Relaxed structures: AgNi2Al

Biaxial strain was applied to AgNi2Al in the (10-10) plane. Positive strain is tensile. The atoms and the rest of the lattice relaxed, so that the only stress is the imposed one.

AgNi2Al (P3m1), spin-polarized, relaxed in PBE (VASP):
{"group": "P3m1", "cell": {"a": 2.744, "c": 8.363}, "sites": [["Ag", "1c", "2/3", "1/3", 0.7545], ["Al", "1a", 0, 0, 0.4733], ["Ni", "1a", 0, 0, 0.0212], ["Ni", "1b", "1/3", "2/3", 0.251]]}

AgNi2Al (P3m1), -1.2% biaxial strain in the (10-10) plane, spin-polarized, relaxed in PBE (VASP):
{"group": "Cm", "cell": {"a": 4.81, "b": 2.711, "c": 8.262, "beta": 90.11}, "sites": [["Ag", "2a", 0.1714, 0.5, 0.7542], ["Al", "2a", 0.0001, 0, 0.4739], ["Ni", "2a", 0.3287, 0, 0.251], ["Ni", "2a", 0.4998, 0.5, 0.0209]]}

AgNi2Al (P3m1), -2.4% biaxial strain in the (10-10) plane, spin-polarized, relaxed in PBE (VASP):
{"group": "Cm", "cell": {"a": 4.874, "b": 2.678, "c": 8.162, "beta": 90.21}, "sites": [["Ag", "2a", 0.1758, 0.5, 0.7539], ["Al", "2a", 0.0003, 0, 0.4744], ["Ni", "2a", 0.3242, 0, 0.251], ["Ni", "2a", 0.4997, 0.5, 0.0207]]}

AgNi2Al (P3m1), -3.6% biaxial strain in the (10-10) plane, spin-polarized, relaxed in PBE (VASP):
{"group": "Cm", "cell": {"a": 4.944, "b": 2.645, "c": 8.062, "beta": 90.32}, "sites": [["Ag", "2a", 0.1801, 0.5, 0.7538], ["Al", "2a", 0.0005, 0, 0.4747], ["Ni", "2a", 0.3199, 0, 0.2509], ["Ni", "2a", 0.4995, 0.5, 0.0206]]}

AgNi2Al (P3m1), -3.6% biaxial strain in the (10-10) plane, other dimensions held, spin-polarized, relaxed in PBE (VASP):
{"group": "Cm", "cell": {"a": 4.753, "b": 2.645, "c": 8.062, "beta": 90.0}, "sites": [["Ag", "2a", 0.1745, 0.5, 0.2466], ["Al", "2a", 0.4996, 0.5, 0.5242], ["Ni", "2a", 0, 0, 0.9803], ["Ni", "2a", 0.3259, 0, 0.749]]}
